Relaxed structures: HfS2

The amount of N in strained HfS2 was varied, by putting it in place of one S atom in cells of 27, 18 and 9 atoms. In each cell the atoms and the lattice normal to the strained plane relaxed.

N substituting for S in HfS2 (P-3m1), under +3% of biaxial strain in the (0001) plane, 5.56% N, relaxed in PBE+D3(BJ) (VASP):
{"group": "R3m", "cell": {"a": 11.119, "c": 16.734}, "sites": [["Hf", "9b", 0.2008, 0.1004, 0.4388], ["Hf", "9b", 0.2201, 0.1101, 0.1129], ["Hf", "9b", 0.2213, 0.4426, 0.4415], ["N", "3a", 0, 0, 0.3972], ["S", "3a", 0, 0, 0.0265], ["S", "3a", 0, 0, 0.6925], ["S", "9b", 0.1054, 0.5527, 0.1956], ["S", "9b", 0.1078, 0.5539, 0.8593], ["S", "9b", 0.1104, 0.2208, 0.8597], ["S", "18c", 0.0019, 0.3339, 0.0268]]}

N substituting for S in HfS2 (P-3m1), under +3% of biaxial strain in the (0001) plane, 8.33% N, relaxed in PBE+D3(BJ) (VASP):
{"group": "P31m", "cell": {"a": 6.42, "c": 11.058}, "sites": [["Hf", "3c", 0, 0.3004, 0.4906], ["Hf", "3c", 0, 0.3333, 0.999], ["N", "1a", 0, 0, 0.4254], ["S", "1a", 0, 0, 0.8726], ["S", "2b", "1/3", "2/3", 0.3717], ["S", "2b", "1/3", "2/3", 0.8726], ["S", "3c", 0, 0.6519, 0.6222], ["S", "3c", 0, 0.6665, 0.1261]]}

N substituting for S in HfS2 (P-3m1), under +3% of biaxial strain in the (0001) plane, 16.7% N, relaxed in PBE+D3(BJ) (VASP):
9
Lattice="0 6.4196 0 5.5595 3.2098 0 -1.8532 -3.2098 -5.3613" pbc="T T T"
S 3.707 2.035 -4.028
S 0.09 2.192 -4.028
S 1.763 5.402 -4.028
S 1.853 1.07 -1.406
S 3.706 4.28 -1.426
N 0 4.28 -0.828
Hf 1.673 3.329 -0.113
Hf -0.013 6.204 -0.113
Hf 3.9 6.517 -0.113
